Crystal record: MgCdPd3Si (R3m)

This crystal was derived from Mg2Pd3Si (R-3m) by replacing 50% of the Mg by Cd in an ordered pattern.

How was it computed?
We optimised the atoms and lattice with plane-wave r2SCAN in our DFT code, keeping the symmetry. For comparison we relaxed it with the hybrid HSE06 (our DFT code), PBEsol (our DFT code) and the machine-learned potential MACE-MPA-0.

Computing times, on virtual CPUs of a shared AMD EPYC server
Method | k-points | One run
r2SCAN (our DFT code) | 9×9×9 | 65 s on 1 CPU
r2SCAN (VASP) | 9×9×9 | not given
PBEsol (our DFT code) | 9×9×9 | 45 s on 1 CPU
r2SCAN+rVV10 (VASP) | 9×9×9 | not given
HSE06 (our DFT code) | 7×7×7 | 58 s on 4 CPUs
MACE-MPA-0 | n/a | under 1 s on 1 CPU
One run is the wall time to compute the 6-atom cell from scratch, at fixed geometry with those k-points, plus any analysis of its bands, orbitals and charges, which differs between methods.

HSE06 tends to make a metal's bands too wide and its moments too large, so a GGA is often nearer to measurement. The density of states is a broadened average over interpolated bands, and can be 20% or more from the value at the Fermi level itself. The k-mesh alone can make changes of about 3% in the density of states, so its trend here is hardly resolved.

Where are the atoms?
data_MgCdPd3Si
_symmetry_space_group_name_H-M 'R3m'
_symmetry_Int_Tables_number 160
_cell_length_a 5.467
_cell_length_b 5.467
_cell_length_c 11.244
_cell_angle_alpha 90
_cell_angle_beta 90
_cell_angle_gamma 120
loop_
_atom_site_label
_atom_site_fract_x
_atom_site_fract_y
_atom_site_fract_z
Mg1 0 0 0.3725
Cd1 0 0 0.6225
Si1 0 0 0.0013
Pd1 0.3333 0.1666 0.1679

What does the calculation predict?
Property | r2SCAN | HSE06 | PBEsol | MACE-MPA-0
Formation energy (eV/atom) | −0.591 | −0.728 | −0.617 | −0.570
Volume per atom (Å³) | 16.17 | 16.20 | 15.88 | 16.50
Bulk modulus (GPa) | n/a | 130 | 141 | 116
Density of states at E_F (states/eV per atom) | 0.19 | 0.14 | 0.21 | n/a
Shear modulus (GPa) | n/a | 51 | 59 | 46
Debye temperature from elasticity (K) | n/a | 329 | 351 | 313
Highest phonon at Γ (cm⁻¹) | 351 | 340 | 368 | 330

It has no band gap in r2SCAN. It has none in HSE06 either.

What is known of its stability?
At 0 K, r2SCAN finds it unstable, with imaginary vibration at the zone centre (down to 44i cm⁻¹).